Cubic Li6VBr2Cl6 from first principles

Li6VBr2Cl6 was modelled from Li6VCl8 (Fm-3m) by replacing 25% of the Cl by Br in an ordered pattern.

We optimised the atoms and lattice with plane-wave r2SCAN in VASP, keeping the symmetry. We then ran PBEsol (GPAW) on the result. For comparison we relaxed it with LDA (VASP) and the machine-learned potential PET-OMat-S.

Computing times, on virtual CPUs of a shared server
Method | k-points | One run
r2SCAN (VASP) | 5×5×5 | not given
r2SCAN (GPAW) | 5×5×5 | 7.9 min on 8 CPUs
LDA (VASP) | 5×5×5 | not given
PBEsol (GPAW) | 5×5×5 | 3.2 min on 2 CPUs
rSCAN (VASP) | 5×5×5 | not given
PET-OMat-S | n/a | under 1 s on 1 CPU
One run is the wall time to compute the 15-atom cell from scratch, at fixed geometry with those k-points, plus any analysis of its bands, orbitals and charges, which differs between methods.

The formation energy's elemental references include the Br2 molecule. The spins were started parallel, and another order may lie lower.

The crystal is cubic, Fm-3m (No. 225), with a = 10.423 Å. Its sites are Li 24d (0, 1/4, 1/4); Cl 24e (0, 0, 0.2395); Br 8c (1/4, 1/4, 1/4); V 4a (0, 0, 0). Li has 2 Br at 2.61 and 4 Cl at 2.61 Å; V has 6 Cl at 2.50 Å.

Property | Method and value
Band gap (eV) | r2SCAN gives 2.59, LDA gives 1.21, PBEsol gives 1.39
Formation energy (eV/atom) | r2SCAN gives −1.933, LDA gives −1.798, PET-OMat-S gives −1.751
Spin moment per atom (μB) | r2SCAN gives 0.20, LDA gives 0.20, PBEsol gives 0.20
Volume per atom (Å³) | r2SCAN gives 18.87, LDA gives 17.42, PET-OMat-S gives 19.56
Bulk modulus (GPa) | PET-OMat-S gives 24
Harmonic-mean electron mass (m_e) | r2SCAN gives 1.545, LDA gives 1.255
Harmonic-mean hole mass (m_e) | LDA gives 4.89

In r2SCAN the valence edge is mainly V d; the conduction edge is mainly V d.

At 0 K, PET-OMat-S finds no imaginary vibration at the zone centre. Its r2SCAN energy of mixing from Li6VCl8 and Li6VBr8 in the Fm-3m structure is +12 meV/atom.